Relaxed structures: Nb2WMoO8

In Nb2WMoO8, every Mo atom was replaced by Ti or Ru. Each began in the structure of Nb2WMoO8, and the atoms and the lattice relaxed within its symmetry.

Nb2WRuO8 (Pmmm), relaxed in PBEsol (GPAW):
{"group": "Pmmm", "cell": {"a": 2.853, "b": 6.835, "c": 6.877}, "sites": [["Nb", "1a", 0, 0, 0], ["Nb", "1f", 0.5, 0.5, 0], ["O", "2o", 0.5, 0.2071, 0], ["O", "2p", 0.5, 0.2818, 0.5], ["O", "2q", 0, 0, 0.2893], ["O", "2r", 0, 0.5, 0.2051], ["Ru", "1g", 0, 0.5, 0.5], ["W", "1d", 0.5, 0, 0.5]]}
